Relaxed structures: GeO2

One point defect at a time was put into GeO2: O vacancy; O interstitial; H interstitial. The perfect cell has 24 atoms. Its lattice was held, and the atoms relaxed.

A neutral H interstitial in GeO2 (Pbcn), 24-atom cell, relaxed in PBEsol (GPAW):
25
Lattice="-4.3329 0 -4.8054 4.3329 0 -4.8054 4.3329 -5.3539 0" pbc="T T T"
Ge 2.087 -3.546 -8.439
Ge -0.038 -0.873 -8.405
O 5.315 -4.796 -7.577
O 1.127 -2.118 -7.565
H 4.196 -2.737 -7.18
O 3.271 -3.259 -6.84
O -1.062 -0.617 -6.82
Ge 4.335 -4.619 -5.976
Ge 2.1 -1.828 -5.972
O 1.163 -3.312 -5.206
O 5.422 -3.295 -5.189
O -3.369 -0.625 -5.177
O 0.977 -0.621 -5.135
O 3.275 -4.778 -4.431
O 7.618 -4.766 -4.405
O -1.187 -2.104 -4.405
O 3.097 -2.088 -4.385
Ge 2.139 -3.557 -3.6
Ge -0.082 -0.802 -3.59
O 5.315 -4.779 -2.758
O 0.993 -2.142 -2.746
O 3.122 -3.28 -2.014
O -1.068 -0.608 -1.997
Ge 4.286 -4.52 -1.178
Ge 2.138 -1.849 -1.169
